Monoclinic Bi4Zr3O12 from first principles

Bi4Zr3O12 was derived from Bi4Ti3O12 (C2/m) by replacing Ti by Zr.

Structure relaxed by PBE in the program Quantum ESPRESSO. Also run on that structure: the hybrid HSE06 (VASP). Relaxed separately: the machine-learned potential SevenNet-l3i5+D3(BJ).

Computing times, on virtual CPUs of a shared server
Method | k-points | One run
PBE (Quantum ESPRESSO) | 6×6×1 | 5 min on 8 CPUs
HSE06 (VASP) | 3×3×1 | not given
SevenNet-l3i5+D3(BJ) | n/a | 1.1 s on 1 CPU
One run is the wall time to compute the 19-atom cell from scratch, at fixed geometry with those k-points, plus any analysis of its bands, orbitals and charges, which differs between methods.

A machine-learned potential finds that this structure, once disturbed, distorts and gains at least 24 meV per atom. The HSE06 k-mesh misses a band edge, which was reached by a step of 0.30 eV along the PBE bands. Spin-orbit coupling is left out of the properties listed below, though the crystal holds Bi.

data_Bi4Zr3O12
_symmetry_space_group_name_H-M 'C2/m'
_symmetry_Int_Tables_number 12
_cell_length_a 5.928
_cell_length_b 5.781
_cell_length_c 18.096
_cell_angle_alpha 90
_cell_angle_beta 93.85
_cell_angle_gamma 90
loop_
_atom_site_label
_atom_site_fract_x
_atom_site_fract_y
_atom_site_fract_z
O1 0.4909 0 0.1173
O2 0.2746 0.2336 0.2202
O3 0 0.2625 0.5
O4 0.25 0.25 0
O5 0.5647 0 0.3531
Zr1 0.5622 0 0.2452
Zr2 0 0.5 0
Bi1 0.1284 0 0.1285
Bi2 0.2914 0 0.4307

At 0 K, SevenNet-l3i5+D3(BJ) finds it unstable against strain.

Property | PBE | HSE06 | SevenNet-l3i5+D3(BJ)
Band gap (eV) | 2.28 | 3.58 | n/a
Formation energy (eV/atom) | −2.181 | n/a | −2.192
Volume per atom (Å³) | 16.29 | n/a | 15.72
Harmonic-mean electron mass (m_e) | 0.665 | n/a | n/a

In PBE the gap is indirect; the valence edge is mainly O p; the conduction edge is mainly Bi p.